Computed properties of MgCu2Te3 (P3m1)

This crystal was modelled from MgZn2S3 (P3m1; itself made from ZnS by substitution) by replacing S by Te, then replacing Zn by Cu.

Method
We optimised the atoms and lattice with plane-wave PBEsol in VASP, keeping the symmetry. For comparison we relaxed it with the machine-learned potential PET-OMAD-S.

Computing times, on virtual CPUs of a shared server
Method | k-points | One run
PBEsol (VASP) | 8×8×2 | 4.8 min on 2 CPUs
PET-OMAD-S | n/a | under 1 s on 1 CPU
One run is the wall time to compute the 12-atom cell from scratch, at fixed geometry with those k-points, plus any analysis of its bands, orbitals and charges, which differs between methods.

A machine-learned potential finds that this structure, once disturbed, distorts and gains at least 12 meV per atom. The density of states is a broadened average over interpolated bands, and can be 20% or more from the value at the Fermi level itself.

Structure
data_MgCu2Te3
_symmetry_space_group_name_H-M 'P3m1'
_symmetry_Int_Tables_number 156
_cell_length_a 4.222
_cell_length_b 4.222
_cell_length_c 20.965
_cell_angle_alpha 90
_cell_angle_beta 90
_cell_angle_gamma 120
loop_
_atom_site_label
_atom_site_fract_x
_atom_site_fract_y
_atom_site_fract_z
Mg1 0.6667 0.3333 0.849
Mg2 0.3333 0.6667 0.66
Te1 0.6667 0.3333 0.9816
Te2 0.3333 0.6667 0.4438
Te3 0.3333 0.6667 0.7914
Te4 0.6667 0.3333 0.2924
Te5 0 0 0.6011
Te6 0 0 0.1381
Cu1 0.3333 0.6667 0.3243
Cu2 0.6667 0.3333 0.1719
Cu3 0 0 0.4809
Cu4 0 0 0.0155

Properties
Property | PBEsol | PET-OMAD-S
Formation energy (eV/atom) | −0.206 | −0.194
Volume per atom (Å³) | 26.97 | 27.13
Density of states within 0.4 eV of E_F (states/eV per atom) | 0.57 | n/a

It has no band gap in PBEsol, and the states at the Fermi level are mainly Te p and Cu d. Local-orbital PBEsol in the program SIESTA disagrees on the formation energy, giving −0.070 eV/atom.

Stability
At 0 K, PET-OMAD-S finds a vibration that is very soft or unstable.